Tetragonal PdZn8 from first principles

The starting structure is a calculated one from the Open Quantum Materials Database.

r2SCAN: meta-GGA DFT (our DFT code), gave the structure
PBEsol: plane-wave DFT (our DFT code), relaxed for itself
SevenNet-0: machine-learned potential, relaxed for itself

Computing times, on virtual CPUs of a shared AMD EPYC server
Method | k-points | One run
r2SCAN (our DFT code) | 9×9×9 | 72 s on 1 CPU
r2SCAN (VASP) | 9×9×9 | not given
PBEsol (our DFT code) | 9×9×9 | 36 s on 1 CPU
r2SCAN+SOC (our DFT code) | 9×9×9 | 92 s on 2 CPUs
HSE06 (our DFT code) | 9×9×9 | 47 s on 16 CPUs
HISS (our DFT code) | 9×9×9 | 47 s on 16 CPUs
SevenNet-0 | n/a | under 1 s on 1 CPU
One run is the wall time to compute the 9-atom cell from scratch, at fixed geometry with those k-points, plus any analysis of its bands, orbitals and charges, which differs between methods.

The density of states is a broadened average over interpolated bands, and can be 20% or more from the value at the Fermi level itself.

Property | r2SCAN | PBEsol | SevenNet-0
Formation energy (eV/atom) | −0.140 | −0.139 | −0.166
Volume per atom (Å³) | 13.89 | 13.71 | 14.75
Bulk modulus (GPa) | n/a | 110 | n/a
Density of states at E_F (states/eV per atom) | 0.21 | 0.23 | n/a
Shear modulus (GPa) | n/a | 31 | n/a
Debye temperature from elasticity (K) | n/a | 267 | n/a
Highest phonon at Γ (cm⁻¹) | n/a | 187 | 151

It has no band gap in r2SCAN, and the states at the Fermi level are mainly Zn p and Zn s. It has none in HSE06 or HISS either.

At 0 K, PBEsol finds no imaginary vibration at the zone centre, though SevenNet-0 finds it unstable against strain.

The crystal is tetragonal (I4/mmm). Its primitive cell in JSON:
{"lattice_angstrom": [[-4.0802, 4.0802, 1.8774], [4.0802, -4.0802, 1.8774], [4.0802, 4.0802, -1.8774]], "species": ["Zn", "Zn", "Zn", "Zn", "Zn", "Zn", "Zn", "Zn", "Pd"], "fractional": [[0.3324, 0.3324, 0.6649], [0.6676, 0.6676, 0.3351], [0.3324, 0.6676, 0.0], [0.6676, 0.3324, 0.0], [0.0, 0.3349, 0.3349], [0.0, 0.6651, 0.6651], [0.3349, 0.0, 0.3349], [0.6651, 0.0, 0.6651], [0.0, 0.0, 0.0]]}